Magnetic moments of CoIn2O4 (Fd-3m)

The starting structure is that of CdRh2O4 (Fd-3m), with Cd replaced by Co, and Rh replaced by In.

VASP relaxed the atoms and the lattice in PBE+U, with PBE PAW potentials (O, Co, In_d), a 520 eV cutoff, Gaussian smearing of 0.05 eV, U = 3.32 eV on Co d and 4×4×4 k-points along the computed cell's own vectors. r2SCAN was run once at that geometry, with no U, from the same starting spins. The spins are collinear and spin–orbit coupling is left out, so no moment has an orbital part. An atom's moment is the part within a sphere round it, so the atoms' moments needn't add up to the cell's. In a test, such moments on V to Ni lay typically 0.2 to 0.4 μB from measured ordered moments. In a test, a search of spin orders like the one below ended with antiparallel spins for three in four known antiferromagnets, and with parallel ones for seven in eight ferromagnets.

Computing times, on virtual CPUs of a shared server
Method | k-points | Work | Runs | Total CPU time
PBE+U (VASP) | 4×4×4 | 1 cell of 28 atoms, relaxed | 6 | 3.6 h
r2SCAN (VASP) | 4×4×4 | 1 cell of 28 atoms, fixed geometry | 1 | 1.8 h
A total includes any relaxation, mostly from another method's geometry, and further runs for band edges, spin states, other properties or references, whose cells and meshes can differ.

The PBE+U formation energy is against the pure elements, each relaxed by the same method but with no U on Co. It includes the fitted corrections of Wang et al. (2021) that the Materials Project uses: −0.687 eV for each O and −1.638 eV for each Co. In a test on known compounds, such values lay typically 0.05 eV per atom from measured enthalpies, and over 0.18 in one case of ten. It doesn't show whether the crystal is stable against other compounds.

The crystal is cubic (Fd-3m). Its 28-atom cell in fractional coordinates:
a, b, c = 6.401, 6.401, 11.086 Å; α, β, γ = 90°, 73.22°, 60°
O 0.869 0.0655 0.1964
O 0.869 0.8274 0.4345
O 0.3929 0.3036 0.4345
O 0.869 0.3036 0.4345
O 0.381 0.8095 0.4286
O 0.381 0.0476 0.1905
O 0.8571 0.5714 0.1905
O 0.381 0.5714 0.1905
O 0.869 0.5655 0.6964
O 0.869 0.3274 0.9345
O 0.3929 0.8036 0.9345
O 0.869 0.8036 0.9345
O 0.381 0.3095 0.9286
O 0.381 0.5476 0.6905
O 0.8571 0.0714 0.6905
O 0.381 0.0714 0.6905
Co 0.25 0.375 0.125
Co 0 0 0
Co 0.25 0.875 0.625
Co 0 0.5 0.5
In 0.625 0.6875 0.0625
In 0.625 0.4375 0.3125
In 0.125 0.9375 0.3125
In 0.625 0.9375 0.3125
In 0.625 0.1875 0.5625
In 0.625 0.9375 0.8125
In 0.125 0.4375 0.8125
In 0.625 0.4375 0.8125

Spin moments in μB, in the same order of atoms:
PBE+U: 0.02 −0.03 −0.03 −0.03 −0.02 0.03 0.03 0.03 −0.02 0.03 0.03 0.03 0.02 −0.03 −0.03 −0.03 2.72 2.72 −2.72 −2.72 0.01 0.00 0.00 0.00 −0.01 0.00 0.00 0.00
r2SCAN: 0.03 −0.04 −0.04 −0.04 −0.03 0.04 0.04 0.04 −0.03 0.04 0.04 0.04 0.03 −0.04 −0.04 −0.04 2.68 2.68 −2.68 −2.68 0.01 0.00 0.00 0.00 −0.01 0.00 0.00 0.00

Property | Method and value
Net spin moment of the 28-atom cell | PBE+U gives 0.00 μB, r2SCAN gives 0.00 μB
Formation energy | PBE+U gives −1.765 eV/atom
Volume | PBE+U gives 13.24 Å³ per atom

In PBE+U the state given has antiparallel spins that cancel, and a gap at the computed k-points. Its spins started with sizes of 4 μB on Co. The cell was doubled to hold this order. The crystal was first relaxed from a start with parallel spins, and two other patterns of signs were then tried at that geometry. The lower lay 4 meV per atom of Co below the first state, so it was relaxed in its turn and is the one given. The first had parallel spins, with a net moment of 12.00 μB for this cell. So small a difference leaves the true order open. The relaxation kept the symmetry of the atoms and their starting spins. Any distortions of under 0.02 Å were then averaged out.